Relaxed structures: TaNb2N3

In TaNb2N3, every N atom was replaced by C or P. Each began in the structure of TaNb2N3, and the atoms and the lattice relaxed within its symmetry.

TaNb2N3 (I4/mmm), unstable to distortion according to a learned potential, relaxed in PBE (VASP):
{"group": "I4/mmm", "cell": {"a": 3.126, "c": 13.278}, "sites": [["N", "2b", 0, 0, 0.5], ["N", "4e", 0, 0, 0.1623], ["Nb", "4e", 0, 0, 0.3275], ["Ta", "2a", 0, 0, 0]]}

TaNb2N3 (I4/mmm), unstable to distortion according to a learned potential, relaxed in LAK (VASP):
{"group": "I4/mmm", "cell": {"a": 3.138, "c": 13.522}, "sites": [["N", "2b", 0, 0, 0.5], ["N", "4e", 0, 0, 0.1567], ["Nb", "4e", 0, 0, 0.3221], ["Ta", "2a", 0, 0, 0]]}

TaNb2C3 (I4/mmm), relaxed in PBE (VASP):
{"group": "I4/mmm", "cell": {"a": 3.168, "c": 13.463}, "sites": [["C", "2b", 0, 0, 0.5], ["C", "4e", 0, 0, 0.165], ["Nb", "4e", 0, 0, 0.3307], ["Ta", "2a", 0, 0, 0]]}

TaNb2P3 (I4/mmm), unstable to distortion according to a learned potential, relaxed in PBE (VASP):
{"group": "I4/mmm", "cell": {"a": 3.582, "c": 15.241}, "sites": [["Nb", "4e", 0, 0, 0.328], ["P", "2b", 0, 0, 0.5], ["P", "4e", 0, 0, 0.1642], ["Ta", "2a", 0, 0, 0]]}

TaNb2P3 (I4/mmm), unstable to distortion according to a learned potential, relaxed in LAK (VASP):
{"group": "I4/mmm", "cell": {"a": 3.6, "c": 15.405}, "sites": [["Nb", "4e", 0, 0, 0.3244], ["P", "2b", 0, 0, 0.5], ["P", "4e", 0, 0, 0.1626], ["Ta", "2a", 0, 0, 0]]}

TaNb2C3 (I4/mmm), held on the lattice of TaNb2N3, relaxed in PBE (VASP):
{"group": "I4/mmm", "cell": {"a": 3.126, "c": 13.278}, "sites": [["C", "2b", 0, 0, 0.5], ["C", "4e", 0, 0, 0.1651], ["Nb", "4e", 0, 0, 0.331], ["Ta", "2a", 0, 0, 0]]}
